Crystal record: TaNbRu2 (Pmma)

The starting structure is that of TaRu (P4/mmm), with 1/2 of the Ta replaced by Nb in one ordered arrangement.

PBEsol: plane-wave DFT (VASP), gave the structure
PET-OMat-S: machine-learned potential, relaxed for itself

Computing times, on virtual CPUs of a shared server
Method | k-points | One run
PBEsol (VASP) | 8×10×4 | 2.8 min on 2 CPUs
r2SCAN (VASP) | 8×10×4 | 2.6 min on 6 CPUs
PET-OMat-S | n/a | under 1 s on 1 CPU
One run is the wall time to compute the 8-atom cell from scratch, at fixed geometry with those k-points, plus any analysis of its bands, orbitals and charges, which differs between methods.

A machine-learned potential finds that this structure, once disturbed, distorts and gains at least 33 meV per atom. The density of states is a broadened average over interpolated bands, and can be 20% or more from the value at the Fermi level itself.

data_TaNbRu2
_symmetry_space_group_name_H-M 'Pmma'
_symmetry_Int_Tables_number 51
_cell_length_a 4.273
_cell_length_b 3.386
_cell_length_c 8.557
_cell_angle_alpha 90
_cell_angle_beta 90
_cell_angle_gamma 90
loop_
_atom_site_label
_atom_site_fract_x
_atom_site_fract_y
_atom_site_fract_z
Nb1 0.25 0.5 0.122
Ru1 0.25 0 0.3768
Ru2 0.75 0 0.1274
Ta1 0.25 0.5 0.6274

Formation energy (eV/atom): PBEsol gives −0.236, PET-OMat-S gives −0.233
Volume per atom (Å³): PBEsol gives 15.47, PET-OMat-S gives 16.05
Bulk modulus (GPa): PET-OMat-S gives 233
Density of states at E_F (states/eV per atom): PBEsol gives 1.04

It has no band gap in PBEsol, and the states at the Fermi level are mainly Ru d and Nb d.

At 0 K, PET-OMat-S finds it unstable, with imaginary vibration in a supercell of 64 atoms (down to 119i cm⁻¹).